Relaxed structures: HfPd5In4

One point defect at a time was put into HfPd5In4: Pd vacancy (site 2 of 3); Hf-on-Pd antisite (site 2 of 3); In vacancy (next to 6 In and 8 Pd). The perfect cell has 40 atoms. Its lattice was held, and the atoms relaxed.

HfPd5In4 (P4/mmm), relaxed in PBEsol:
{"group": "P4/mmm", "cell": {"a": 3.312, "c": 15.847}, "sites": [["Hf", "1a", 0, 0, 0], ["In", "2g", 0, 0, 0.2003], ["In", "2g", 0, 0, 0.4002], ["Pd", "1d", 0.5, 0.5, 0.5], ["Pd", "2h", 0.5, 0.5, 0.0931], ["Pd", "2h", 0.5, 0.5, 0.3019]]}

A neutral Pd vacancy (site 2 of 3) in HfPd5In4 (P4/mmm), 40-atom cell, relaxed in r2SCAN:
{"group": "I4mm", "cell": {"a": 6.658, "c": 31.974}, "sites": [["Hf", "8c", 0.2469, 0.2469, 0.251], ["In", "8c", 0.2393, 0.2393, 0.3487], ["In", "8c", 0.2455, 0.2455, 0.6502], ["In", "8c", 0.2458, 0.2458, 0.9493], ["In", "8c", 0.2491, 0.2491, 0.0498], ["Pd", "2a", 0, 0, 0.0014], ["Pd", "2a", 0, 0, 0.1026], ["Pd", "2a", 0, 0, 0.2049], ["Pd", "2a", 0, 0, 0.4043], ["Pd", "2a", 0, 0, 0.4988], ["Pd", "2a", 0, 0, 0.5959], ["Pd", "2a", 0, 0, 0.7075], ["Pd", "2a", 0, 0, 0.7981], ["Pd", "2a", 0, 0, 0.8958], ["Pd", "4b", 0, 0.5, 0.0991], ["Pd", "4b", 0, 0.5, 0.2038], ["Pd", "4b", 0, 0.5, 0.2964], ["Pd", "4b", 0, 0.5, 0.4003], ["Pd", "4b", 0, 0.5, 0.4993]]}

A neutral Pd vacancy (site 2 of 3) in HfPd5In4 (P4/mmm), 40-atom cell, relaxed in PBEsol:
{"group": "I4mm", "cell": {"a": 6.625, "c": 31.694}, "sites": [["Hf", "8c", 0.2463, 0.2463, 0.251], ["In", "8c", 0.239, 0.239, 0.3486], ["In", "8c", 0.245, 0.245, 0.6504], ["In", "8c", 0.2455, 0.2455, 0.9492], ["In", "8c", 0.249, 0.249, 0.0499], ["Pd", "2a", 0, 0, 0.0015], ["Pd", "2a", 0, 0, 0.1029], ["Pd", "2a", 0, 0, 0.2039], ["Pd", "2a", 0, 0, 0.4045], ["Pd", "2a", 0, 0, 0.4988], ["Pd", "2a", 0, 0, 0.5961], ["Pd", "2a", 0, 0, 0.7077], ["Pd", "2a", 0, 0, 0.7981], ["Pd", "2a", 0, 0, 0.8954], ["Pd", "4b", 0, 0.5, 0.0995], ["Pd", "4b", 0, 0.5, 0.2039], ["Pd", "4b", 0, 0.5, 0.2964], ["Pd", "4b", 0, 0.5, 0.3999], ["Pd", "4b", 0, 0.5, 0.4993]]}

A neutral Hf-on-Pd antisite (site 2 of 3) in HfPd5In4 (P4/mmm), 40-atom cell, relaxed in r2SCAN:
{"group": "I4mm", "cell": {"a": 6.658, "c": 31.974}, "sites": [["Hf", "2a", 0, 0, 0.3071], ["Hf", "8c", 0.2499, 0.2499, 0.7486], ["In", "8c", 0.2343, 0.2343, 0.8519], ["In", "8c", 0.2481, 0.2481, 0.4509], ["In", "8c", 0.2484, 0.2484, 0.1488], ["In", "8c", 0.2491, 0.2491, 0.55], ["Pd", "2a", 0, 0, 0.0012], ["Pd", "2a", 0, 0, 0.0978], ["Pd", "2a", 0, 0, 0.2034], ["Pd", "2a", 0, 0, 0.399], ["Pd", "2a", 0, 0, 0.4987], ["Pd", "2a", 0, 0, 0.5989], ["Pd", "2a", 0, 0, 0.6998], ["Pd", "2a", 0, 0, 0.7929], ["Pd", "2a", 0, 0, 0.9061], ["Pd", "4b", 0, 0.5, 0.0001], ["Pd", "4b", 0, 0.5, 0.0986], ["Pd", "4b", 0, 0.5, 0.2013], ["Pd", "4b", 0, 0.5, 0.2944], ["Pd", "4b", 0, 0.5, 0.4028]]}

A neutral Hf-on-Pd antisite (site 2 of 3) in HfPd5In4 (P4/mmm), 40-atom cell, relaxed in PBEsol:
{"group": "I4mm", "cell": {"a": 6.625, "c": 31.694}, "sites": [["Hf", "2a", 0, 0, 0.3064], ["Hf", "8c", 0.25, 0.25, 0.2488], ["In", "8c", 0.235, 0.235, 0.8517], ["In", "8c", 0.2481, 0.2481, 0.4509], ["In", "8c", 0.249, 0.249, 0.1489], ["In", "8c", 0.2493, 0.2493, 0.55], ["Pd", "2a", 0, 0, 0.0013], ["Pd", "2a", 0, 0, 0.0984], ["Pd", "2a", 0, 0, 0.2026], ["Pd", "2a", 0, 0, 0.3992], ["Pd", "2a", 0, 0, 0.499], ["Pd", "2a", 0, 0, 0.5988], ["Pd", "2a", 0, 0, 0.6997], ["Pd", "2a", 0, 0, 0.7932], ["Pd", "2a", 0, 0, 0.906], ["Pd", "4b", 0, 0.5, 0.0987], ["Pd", "4b", 0, 0.5, 0.2015], ["Pd", "4b", 0, 0.5, 0.2948], ["Pd", "4b", 0, 0.5, 0.4023], ["Pd", "4b", 0, 0.5, 0.4998]]}

A neutral In vacancy (next to 6 In and 8 Pd) in HfPd5In4 (P4/mmm), 40-atom cell, relaxed in r2SCAN:
{"group": "I4mm", "cell": {"a": 6.658, "c": 31.974}, "sites": [["Hf", "2a", 0, 0, 0.0006], ["Hf", "2a", 0, 0, 0.5009], ["Hf", "4b", 0, 0.5, 0.0004], ["In", "2a", 0, 0, 0.1062], ["In", "2a", 0, 0, 0.2922], ["In", "2a", 0, 0, 0.3991], ["In", "2a", 0, 0, 0.6005], ["In", "2a", 0, 0, 0.6996], ["In", "2a", 0, 0, 0.8011], ["In", "2a", 0, 0, 0.8992], ["In", "4b", 0, 0.5, 0.1011], ["In", "4b", 0, 0.5, 0.2001], ["In", "4b", 0, 0.5, 0.299], ["In", "4b", 0, 0.5, 0.3992], ["Pd", "8c", 0.2418, 0.2418, 0.7501], ["Pd", "8c", 0.2444, 0.2444, 0.3477], ["Pd", "8c", 0.2466, 0.2466, 0.6511], ["Pd", "8c", 0.2473, 0.2473, 0.0476], ["Pd", "8c", 0.2493, 0.2493, 0.4537]]}

A neutral In vacancy (next to 6 In and 8 Pd) in HfPd5In4 (P4/mmm), 40-atom cell, relaxed in PBEsol:
{"group": "I4mm", "cell": {"a": 6.625, "c": 31.694}, "sites": [["Hf", "2a", 0, 0, 0.0005], ["Hf", "2a", 0, 0, 0.5011], ["Hf", "4b", 0, 0.5, 0.0004], ["In", "2a", 0, 0, 0.1062], ["In", "2a", 0, 0, 0.292], ["In", "2a", 0, 0, 0.3994], ["In", "2a", 0, 0, 0.6004], ["In", "2a", 0, 0, 0.6995], ["In", "2a", 0, 0, 0.8012], ["In", "2a", 0, 0, 0.8992], ["In", "4b", 0, 0.5, 0.101], ["In", "4b", 0, 0.5, 0.2001], ["In", "4b", 0, 0.5, 0.299], ["In", "4b", 0, 0.5, 0.3993], ["Pd", "8c", 0.2417, 0.2417, 0.7499], ["Pd", "8c", 0.2437, 0.2437, 0.3477], ["Pd", "8c", 0.2466, 0.2466, 0.0478], ["Pd", "8c", 0.2467, 0.2467, 0.6511], ["Pd", "8c", 0.249, 0.249, 0.4536]]}
